Computed properties of Al5Ga3N4As4 (R3m)

Al5Ga3N4As4 was modelled from In5Ga3P4As4 (R3m; itself made from InP by substitution) by replacing P by N, then replacing In by Al.

Method
r2SCAN: meta-GGA DFT (VASP), gave the structure
PBEsol: plane-wave DFT (VASP), relaxed for itself
PET-MAD-S 1.6: machine-learned potential, relaxed for itself

Computing times, on virtual CPUs of a shared Intel Xeon server
Method | k-points | One run
r2SCAN (VASP) | 9×9×9 | 2.6 min on 16 CPUs
PBEsol (VASP) | 9×9×9 | 2.8 min on 8 CPUs
PET-MAD-S 1.6 | n/a | under 1 s on 1 CPU
One run is the wall time to compute the 16-atom cell from scratch, at fixed geometry with those k-points, plus any analysis of its bands, orbitals and charges, which differs between methods.

The density of states is a broadened average over interpolated bands, and can be 20% or more from the value at the Fermi level itself.

Structure
The crystal is trigonal (R3m). Its primitive cell in POSCAR format:
Al5Ga3N4As4
1.0
1.7758 3.0757 0
-1.7758 3.0757 0
0 -2.0505 23.7301
N Ga As Al
4 3 4 5
Direct
0.0324 0.0324 0.0971
0.3996 0.3996 0.1988
0.1513 0.1513 0.4539
0.6652 0.6652 0.9955
0.7406 0.7406 0.2217
0.1235 0.1235 0.3704
0.874 0.874 0.6221
0.775 0.775 0.3249
0.5255 0.5255 0.5764
0.9077 0.9077 0.723
0.2899 0.2899 0.8698
0.0061 0.0061 0.0183
0.3733 0.3733 0.1198
0.491 0.491 0.4731
0.2562 0.2562 0.7687
0.6388 0.6388 0.9164

Properties
Property | r2SCAN | PBEsol | PET-MAD-S 1.6
Formation energy (eV/atom) | −0.526 | −0.415 | −0.520
Volume per atom (Å³) | 16.20 | 16.08 | 16.06
Bulk modulus (GPa) | n/a | n/a | 105
Density of states within 0.4 eV of E_F (states/eV per atom) | 0.07 | 0.14 | n/a

It has no band gap in r2SCAN.

Stability
At 0 K, PET-MAD-S 1.6 finds no imaginary vibration in a supercell of 64 atoms.